Crystal record: Ga2Te2S (Cc)

Ga2Te2S was derived from Ga2S3 (Cc) by replacing 66.7% of the S by Te in an ordered pattern.

The geometry is from PBE (our DFT code, 420 eV cutoff) under symmetry constraints. Single-point runs followed with the hybrid HSE06@PBE (GPAW).

Computing times, on virtual CPUs of a shared Intel Xeon (Granite Rapids) server
Method | k-points | One run
PBE (our DFT code) | 4×4×4 | 2.4 min on 1 CPU
r2SCAN+rVV10 (our DFT code) | 4×4×4 | 79 s on 1 CPU
HSE06@PBE (GPAW) | 3×3×2 | not given
One run is the wall time to compute the 10-atom cell from scratch, at fixed geometry with those k-points, plus any analysis of its bands, orbitals and charges, which differs between methods.

The HSE06@PBE k-mesh misses a band edge, which was reached by a step of 0.08 eV along the PBE bands. Spin-orbit coupling is left out of the properties listed below, though the crystal holds Te. The formation energy's elemental references include the S8 molecule.

The crystal is monoclinic (Cc). Its primitive cell in JSON:
{"lattice_angstrom": [[6.1533, -3.8647, 0.0672], [6.1533, 3.8647, 0.0672], [-3.9103, 0.0, 6.3487]], "species": ["S", "S", "Te", "Te", "Te", "Te", "Ga", "Ga", "Ga", "Ga"], "fractional": [[0.709, 0.6131, 0.4889], [0.6131, 0.709, 0.9889], [0.4264, 0.2149, 0.4562], [0.2149, 0.4264, 0.9562], [0.8793, 0.1184, 0.078], [0.1184, 0.8793, 0.578], [0.7385, 0.845, 0.3584], [0.845, 0.7385, 0.8584], [0.3676, 0.5657, 0.3695], [0.5657, 0.3676, 0.8695]]}

At 0 K, PBE finds no imaginary vibration at the zone centre, though local-orbital PBE+D3(BJ) in the program CP2K finds it unstable, with imaginary vibration at the zone centre (down to 28i cm⁻¹).

Property | Method and value
Band gap (eV) | PBE gives 0.78, HSE06@PBE gives 1.46
Formation energy (eV/atom) | PBE gives −0.409
Volume per atom (Å³) | PBE gives 30.40
Bulk modulus (GPa) | PBE gives 25

In PBE the gap is nearly direct; the valence edge is mainly Te p; the conduction edge is mainly Ga s and Te p.